Relaxed structures: ZrSnS2Se2

Sheets with different numbers of (100) layers were taken from layered ZrSnS2Se2, stacked as in the bulk. Indices refer to the conventional cell of the ordered crystal (P2/m). Each sheet stands free in vacuum, and its atoms and in-plane lattice relaxed.

ZrSnS2Se2 (P2/m), relaxed in PBE+D3(BJ) (GPAW):
{"group": "P2/m", "cell": {"a": 5.87, "b": 3.707, "c": 6.572, "beta": 93.8}, "sites": [["S", "2n", 0.2448, 0.5, 0.1702], ["Se", "2m", 0.2747, 0, 0.6791], ["Sn", "1f", 0, 0.5, 0.5], ["Zr", "1a", 0, 0, 0]]}

ZrSnS2Se2 (P2/m), relaxed in LDA (CP2K):
{"group": "P2/m", "cell": {"a": 5.757, "b": 3.67, "c": 6.544, "beta": 94.06}, "sites": [["S", "2n", 0.2471, 0.5, 0.1706], ["Se", "2m", 0.2759, 0, 0.6812], ["Sn", "1f", 0, 0.5, 0.5], ["Zr", "1a", 0, 0, 0]]}

A sheet of ZrSnS2Se2 (P2/m), 1 layer, relaxed in PBE+D3(BJ) (GPAW):
6
Lattice="3.7078 0 0 0 6.5434 0 0 0 16.2231" pbc="T T F"
Se 0 4.322 6.486
S 1.854 1.032 6.679
Zr 0 0 8.112
Sn 1.854 3.272 8.112
S 1.854 5.511 9.544
Se 0 2.221 9.737

A sheet of ZrSnS2Se2 (P2/m), 1 layer, relaxed in LDA (CP2K):
6
Lattice="3.6574 0 0 0 6.4726 0 0 0 16.2231" pbc="T T F"
Se 0 4.282 6.509
S 1.829 1.02 6.691
Zr 0 0 8.112
Sn 1.829 3.236 8.112
S 1.829 5.452 9.532
Se 0 2.191 9.714
